Relaxed structures: BiScSeTe2

One point defect at a time was put into a sheet of BiScSeTe2: Bi vacancy; Te vacancy (next to 1 Bi and 2 Sc); Se-on-Te antisite (next to 2 Bi and 1 Sc). The perfect cell has 20 atoms. Its lattice was held, and the atoms relaxed.

A sheet of BiScSeTe2, relaxed in PBEsol (VASP):
20
Lattice="0 -8.1821 0 7.1998 4.091 0 0 0 20.202" pbc="T T F"
Te 5.095 -4.091 6.572
Te 5.095 0 6.572
Te 1.004 -6.137 6.765
Te 1.004 -2.046 6.765
Bi 3.606 -2.046 8.102
Bi 3.606 2.046 8.102
Sc 0.07 -4.091 8.551
Sc 0.07 0 8.551
Se 2.399 -4.091 10.101
Se 5.999 -2.046 10.101
Se 2.399 0 10.101
Se 5.999 2.046 10.101
Sc 4.729 -4.091 11.651
Sc 4.729 0 11.651
Bi 1.193 -6.137 12.1
Bi 1.193 -2.046 12.1
Te 3.795 -2.046 13.437
Te 3.795 2.046 13.437
Te 6.903 -4.091 13.63
Te 6.903 0 13.63

A neutral Bi vacancy in a sheet of BiScSeTe2, 20-atom cell, relaxed in PBEsol (VASP):
19
Lattice="0 -8.1821 0 7.1998 4.091 0 0 0 20.202" pbc="T T F"
Te 5.13 -4.101 6.618
Te 5.173 -0.05 6.679
Te 1.03 -6.182 6.781
Te 1.018 -2.109 6.826
Bi 3.639 2.026 8.117
Bi 3.608 -2.078 8.208
Sc 0.097 -0.037 8.585
Sc 0.178 -4.175 8.668
Se 6.069 -2.086 10.138
Se 2.326 -0.002 10.132
Se 6.026 1.993 10.099
Se 2.441 -4.154 10.18
Sc 4.623 -0.16 11.417
Sc 4.809 -4.121 11.584
Bi 1.083 -1.914 12.147
Te 7.026 -3.705 13.344
Te 3.765 -2.149 13.39
Te 3.986 1.851 13.381
Te 6.323 0.385 13.703

A neutral Te vacancy (next to 1 Bi and 2 Sc) in a sheet of BiScSeTe2, 20-atom cell, relaxed in PBEsol (VASP):
19
Lattice="0 -8.1821 0 7.1998 4.091 0 0 0 20.202" pbc="T T F"
Te 5.114 -4.179 6.674
Te 5.114 0.088 6.674
Te 1.076 -2.046 6.767
Bi 3.157 -6.137 8.127
Bi 3.71 -2.046 8.074
Sc 0.059 -3.985 8.615
Sc 0.059 -0.106 8.615
Se 6.114 -2.046 10.048
Se 6.003 2.046 10.05
Se 2.395 -4.093 10.096
Se 2.395 0.002 10.096
Sc 4.763 -4.079 11.624
Sc 4.763 -0.012 11.624
Bi 1.241 -6.137 12.082
Bi 1.138 -2.046 12.08
Te 3.812 -2.046 13.371
Te 3.86 2.046 13.402
Te 6.906 -4.067 13.616
Te 6.906 -0.024 13.616

A neutral Se-on-Te antisite (next to 2 Bi and 1 Sc) in a sheet of BiScSeTe2, 20-atom cell, relaxed in PBEsol (VASP):
20
Lattice="0 -8.1821 0 7.1998 4.091 0 0 0 20.202" pbc="T T F"
Te 5.094 -4.091 6.559
Te 1.011 -6.141 6.748
Te 1.011 -2.041 6.748
Se 5.083 0 6.853
Bi 3.617 -2.04 8.109
Bi 3.617 2.04 8.109
Sc 0.069 0 8.529
Sc 7.198 0 8.489
Se 2.404 -4.091 10.058
Se 6.002 -2.053 10.098
Se 2.401 0 10.096
Se 6.002 2.053 10.098
Sc 4.726 -4.091 11.629
Sc 4.732 0 11.644
Bi 1.2 -6.133 12.085
Bi 1.2 -2.049 12.085
Te 3.8 -2.049 13.426
Te 3.8 2.049 13.426
Te 6.911 -4.091 13.608
Te 6.909 0 13.62
